Computed properties of HfMnAu4 (P4/mmm)

The starting structure is a calculated one from the Open Quantum Materials Database.

Structure relaxed by PBEsol in our DFT code. Also run on that structure: the hybrid HSE06 (our DFT code) and r2SCAN (VASP). Relaxed separately: the machine-learned potential SevenNet-0.

Computing times, on virtual CPUs of a shared AMD EPYC server
Method | k-points | One run
PBEsol (our DFT code) | 10×10×4 | 50 s on 1 CPU
MS-B86bl (VASP) | 10×10×4 | not given
r2SCAN (VASP) | 10×10×4 | not given
HSE06 (our DFT code) | 10×10×4 | 40 s on 12 CPUs
SevenNet-0 | n/a | under 1 s on 1 CPU
PBEsol+DMFT (w2dynamics) | 10×10×4 | not given
One run is the wall time to compute the 6-atom cell from scratch, at fixed geometry with those k-points, plus any analysis of its bands, orbitals and charges, which differs between methods. DMFT's k-points and times are for primitive cells, which can have fewer atoms, and one run covers its bands and all the iterations of its loop.

The formation energy's elemental references include antiferromagnetic fcc Mn. HSE06 tends to make a metal's bands too wide and its moments too large, so a GGA is often nearer to measurement. The density of states is a broadened average over interpolated bands, and can be 20% or more from the value at the Fermi level itself. Bulk HfMnAu4 was computed with parallel spins. At its relaxed geometry under PBEsol, the lower of two antiparallel starts ends about 20 meV per magnetic atom higher, and no other order was tried.

data_HfMnAu4
_symmetry_space_group_name_H-M 'P4/mmm'
_symmetry_Int_Tables_number 123
_cell_length_a 3.456
_cell_length_b 3.456
_cell_length_c 8.607
_cell_angle_alpha 90
_cell_angle_beta 90
_cell_angle_gamma 90
loop_
_atom_site_label
_atom_site_fract_x
_atom_site_fract_y
_atom_site_fract_z
Mn1 0.5 0.5 0.5
Hf1 0 0 0
Au1 0 0 0.3403
Au2 0.5 0.5 0.1711

At 0 K, PBEsol finds no imaginary vibration at the zone centre.

Property | Method and value
Formation energy (eV/atom) | PBEsol gives −0.317, SevenNet-0 gives −0.348
Spin moment per atom (μB) | PBEsol gives 0.66, HSE06 gives 0.71, r2SCAN gives 0.69
Volume per atom (Å³) | PBEsol gives 17.13, SevenNet-0 gives 18.00
Bulk modulus (GPa) | PBEsol gives 161, SevenNet-0 gives 149
Density of states at E_F (states/eV per atom) | PBEsol gives 0.43, HSE06 gives 0.27, r2SCAN gives 0.35
Shear modulus (GPa) | PBEsol gives 47, SevenNet-0 gives 23
Highest phonon at Γ (cm⁻¹) | PBEsol gives 185, SevenNet-0 gives 148

It has no band gap in PBEsol. It has none in HSE06 either. Dynamical mean-field theory (PBEsol+DMFT in w2dynamics; U = 6 eV and J = 0.76 eV on Mn d) describes the paramagnet at 600 K. Such results depend on U and J. The paramagnet is a bad metal, in which d electrons of Mn scatter too strongly to form quasiparticles, so it has no mass enhancement. It has unscreened d moments of up to 3.8 μB.